Relaxed structures: Li2CaMgCl6

In Li2CaMgCl6, a fraction x of the Cl atoms was replaced by Br. Every composition used one cell of 10 atoms with 6 of these sites, and the atoms and the lattice relaxed.

Li2CaMgCl6 (R3), relaxed in LDA (GPAW):
{"group": "R3", "cell": {"a": 6.316, "c": 17.36}, "sites": [["Ca", "3a", 0, 0, 0.8022], ["Cl", "9b", 0.0087, 0.342, 0.5703], ["Cl", "9b", 0.0449, 0.6943, 0.0653], ["Li", "3a", 0, 0, 0.5001], ["Li", "3a", 0, 0, 0.9959], ["Mg", "3a", 0, 0, 0.3069]]}

Li2CaMgCl6 (R3), relaxed in optB88-vdW (CP2K):
{"group": "R3", "cell": {"a": 6.514, "c": 17.729}, "sites": [["Ca", "3a", 0, 0, 0.8001], ["Cl", "9b", 0.0112, 0.344, 0.5694], ["Cl", "9b", 0.0449, 0.6928, 0.0652], ["Li", "3a", 0, 0, 0.5037], ["Li", "3a", 0, 0, 0.9997], ["Mg", "3a", 0, 0, 0.3045]]}

Li2CaMgBrCl5 (P1), relaxed in PBEsol (our DFT code):
10
Lattice="3.1991 1.8853 5.9004 -3.3621 1.8589 5.9976 -0.1043 -3.7131 5.9392" pbc="T T T"
Mg -0.147 0.025 5.504
Cl 0.756 -1.717 7.112
Cl -2.068 0.141 7.108
Cl 0.98 1.662 7.083
Li -0.071 -0.092 8.91
Cl 2.11 -0.025 10.123
Cl -1.313 -1.859 10.164
Br -1.21 1.894 10.192
Li 3.032 -1.788 11.836
Ca -0.181 0.072 14.286

Li2CaMgBrCl5 (P1), relaxed in optB88-vdW (CP2K):
10
Lattice="3.2407 1.9175 5.923 -3.4037 1.8898 6.0197 -0.1055 -3.7596 5.9564" pbc="T T T"
Mg -0.152 0.026 5.492
Cl 0.748 -1.742 7.146
Cl -2.095 0.17 7.141
Cl 1.011 1.687 7.118
Li -0.067 -0.095 8.985
Cl 2.129 -0.029 10.144
Cl -1.337 -1.855 10.19
Br -1.206 1.926 10.219
Li 3.072 -1.799 11.911
Ca -0.181 0.084 14.292

Li2CaMgBr4Cl2 (P1), relaxed in PBEsol (our DFT code):
10
Lattice="3.3467 1.9639 6.1372 -3.399 1.9049 6.1842 -0.0768 -3.8459 6.1533" pbc="T T T"
Mg -0.038 0.121 5.687
Cl 1.049 1.756 7.256
Br 0.891 -1.79 7.366
Br -2.101 0.16 7.391
Li -0.099 -0.159 9.297
Cl -1.255 -1.973 10.499
Br 2.254 0.023 10.469
Br -1.123 1.973 10.56
Li 3.097 -1.839 12.265
Ca 0.014 -0.051 14.856

Li2CaMgBr4Cl2 (P1), relaxed in LDA (GPAW):
10
Lattice="3.2965 1.9368 6.0456 -3.316 1.8811 6.0737 -0.0575 -3.7858 6.0492" pbc="T T T"
Mg -0.027 0.119 5.594
Cl 1.067 1.714 7.153
Br 0.881 -1.778 7.254
Br -2.054 0.181 7.275
Li -0.073 -0.133 9.115
Cl -1.208 -1.916 10.344
Br 2.22 0.029 10.304
Br -1.065 1.932 10.39
Li 3.095 -1.804 12.033
Ca 0.056 -0.048 14.608

Li2CaMgBr5Cl (P1), relaxed in PBEsol (our DFT code):
10
Lattice="3.32 1.9643 6.1697 -3.4409 1.9604 6.2368 -0.0637 -3.8997 6.1955" pbc="T T T"
Mg -0.024 -0.024 5.758
Cl 0.854 -1.782 7.371
Br -2.131 0.112 7.436
Br 1.101 1.737 7.429
Li -0.126 -0.023 9.246
Br -1.297 -1.967 10.601
Br 2.173 -0.056 10.593
Br -1.214 1.994 10.619
Li -3.435 -1.82 12.382
Ca -0.238 0.001 14.928

Li2CaMgBr5Cl (P1), relaxed in optB88-vdW (CP2K):
10
Lattice="3.3854 1.9999 6.1821 -3.4943 1.9902 6.2435 -0.0627 -3.975 6.2085" pbc="T T T"
Mg -0.024 -0.018 5.612
Li 0.008 -3.83 6.313
Cl 0.867 -1.8 7.404
Br -2.159 0.106 7.449
Br 1.122 1.75 7.453
Li -0.111 -0.044 9.265
Br -1.328 -1.963 10.621
Br 2.195 -0.108 10.627
Br -1.179 2.008 10.626
Ca -0.227 -0.008 14.913

Li2CaMgBr6 (R3), relaxed in r2SCAN (our DFT code):
{"group": "R3", "cell": {"a": 6.894, "c": 19.038}, "sites": [["Br", "9b", 0.0097, 0.3379, 0.7638], ["Br", "9b", 0.0166, 0.7027, 0.6024], ["Ca", "3a", 0, 0, 0.1947], ["Li", "3a", 0, 0, 0.0029], ["Li", "3a", 0, 0, 0.5003], ["Mg", "3a", 0, 0, 0.6918]]}

Li2CaMgBr6 (R3), relaxed in LDA (GPAW):
{"group": "R3", "cell": {"a": 6.713, "c": 18.513}, "sites": [["Br", "9b", 0.0012, 0.3266, 0.0962], ["Br", "9b", 0.015, 0.643, 0.2677], ["Ca", "3a", 0, 0, 0.1951], ["Li", "3a", 0, 0, 0.0063], ["Li", "3a", 0, 0, 0.503], ["Mg", "3a", 0, 0, 0.6918]]}
